Relaxed structures: Ta3NbW8

One point defect at a time was put into Ta3NbW8: Ta vacancy (next to 1 Nb and 7 W); W vacancy (site 2 of 8). The perfect cell has 36 atoms. Its lattice was held, and the atoms relaxed.

A neutral Ta vacancy (next to 1 Nb and 7 W) in Ta3NbW8 (P3m1), 36-atom cell, relaxed in r2SCAN:
{"group": "P31m", "cell": {"a": 7.857, "c": 11.083}, "sites": [["Nb", "1a", 0, 0, 0.0946], ["Nb", "2b", "1/3", "2/3", 0.0846], ["Ta", "2b", "1/3", "2/3", 0.3365], ["Ta", "3c", 0, 0.3323, 0.0001], ["Ta", "3c", 0, 0.6672, 0.6634], ["W", "1a", 0, 0, 0.5775], ["W", "1a", 0, 0, 0.8293], ["W", "2b", "1/3", "2/3", 0.5819], ["W", "2b", "1/3", "2/3", 0.8301], ["W", "3c", 0, 0.3281, 0.2531], ["W", "3c", 0, 0.3318, 0.4997], ["W", "3c", 0, 0.3328, 0.7486], ["W", "3c", 0, 0.6663, 0.1707], ["W", "3c", 0, 0.6683, 0.9157], ["W", "3c", 0, 0.6732, 0.4141]]}

A neutral Ta vacancy (next to 1 Nb and 7 W) in Ta3NbW8 (P3m1), 36-atom cell, relaxed in PBEsol:
{"group": "P31m", "cell": {"a": 7.813, "c": 11.032}, "sites": [["Nb", "1a", 0, 0, 0.0942], ["Nb", "2b", "1/3", "2/3", 0.0844], ["Ta", "2b", "1/3", "2/3", 0.3361], ["Ta", "3c", 0, 0.3323, 0.0002], ["Ta", "3c", 0, 0.6674, 0.6636], ["W", "1a", 0, 0, 0.5775], ["W", "1a", 0, 0, 0.8297], ["W", "2b", "1/3", "2/3", 0.5821], ["W", "2b", "1/3", "2/3", 0.8304], ["W", "3c", 0, 0.3282, 0.2529], ["W", "3c", 0, 0.3322, 0.4996], ["W", "3c", 0, 0.333, 0.7488], ["W", "3c", 0, 0.6659, 0.1704], ["W", "3c", 0, 0.6681, 0.9158], ["W", "3c", 0, 0.6733, 0.4142]]}

A neutral W vacancy (site 2 of 8) in Ta3NbW8 (P3m1), 36-atom cell, relaxed in r2SCAN:
{"group": "P31m", "cell": {"a": 7.857, "c": 11.083}, "sites": [["Nb", "3c", 0, 0.3178, 0.0865], ["Ta", "1a", 0, 0, 0.6644], ["Ta", "2b", "1/3", "2/3", 0.6662], ["Ta", "3c", 0, 0.3315, 0.3364], ["Ta", "3c", 0, 0.663, 0.9976], ["W", "1a", 0, 0, 0.4118], ["W", "1a", 0, 0, 0.9136], ["W", "2b", "1/3", "2/3", 0.1692], ["W", "2b", "1/3", "2/3", 0.4171], ["W", "2b", "1/3", "2/3", 0.9177], ["W", "3c", 0, 0.3325, 0.8313], ["W", "3c", 0, 0.3325, 0.5829], ["W", "3c", 0, 0.6619, 0.2501], ["W", "3c", 0, 0.666, 0.749], ["W", "3c", 0, 0.6663, 0.4999]]}

A neutral W vacancy (site 2 of 8) in Ta3NbW8 (P3m1), 36-atom cell, relaxed in PBEsol:
{"group": "P31m", "cell": {"a": 7.813, "c": 11.032}, "sites": [["Nb", "3c", 0, 0.3197, 0.0863], ["Ta", "1a", 0, 0, 0.6646], ["Ta", "2b", "1/3", "2/3", 0.6662], ["Ta", "3c", 0, 0.3318, 0.3359], ["Ta", "3c", 0, 0.6635, 0.998], ["W", "1a", 0, 0, 0.4121], ["W", "1a", 0, 0, 0.9138], ["W", "2b", "1/3", "2/3", 0.1688], ["W", "2b", "1/3", "2/3", 0.417], ["W", "2b", "1/3", "2/3", 0.9176], ["W", "3c", 0, 0.3325, 0.8317], ["W", "3c", 0, 0.3327, 0.5829], ["W", "3c", 0, 0.6626, 0.2501], ["W", "3c", 0, 0.6661, 0.7491], ["W", "3c", 0, 0.6666, 0.4998]]}
